Relaxed structures: MnPtNi6

A uniaxial stress strained MnPtNi6 along [001]. Positive strain is tensile. The atoms and the rest of the lattice relaxed, so that the only stress is the imposed one.

MnPtNi6 (Fm-3m), -0.75% uniaxial strain along [001], spin-polarized, relaxed in PBEsol (VASP):
{"group": "I4/mmm", "cell": {"a": 5.053, "c": 7.072}, "sites": [["Mn", "2a", 0, 0, 0], ["Ni", "4c", 0, 0.5, 0], ["Ni", "8f", 0.25, 0.25, 0.25], ["Pt", "2b", 0, 0, 0.5]]}

MnPtNi6 (Fm-3m), +1.5% uniaxial strain along [001], other dimensions held, spin-polarized, relaxed in PBEsol (VASP):
{"group": "I4/mmm", "cell": {"a": 5.038, "c": 7.232}, "sites": [["Mn", "2a", 0, 0, 0], ["Ni", "4c", 0, 0.5, 0], ["Ni", "8f", 0.25, 0.25, 0.25], ["Pt", "2b", 0, 0, 0.5]]}
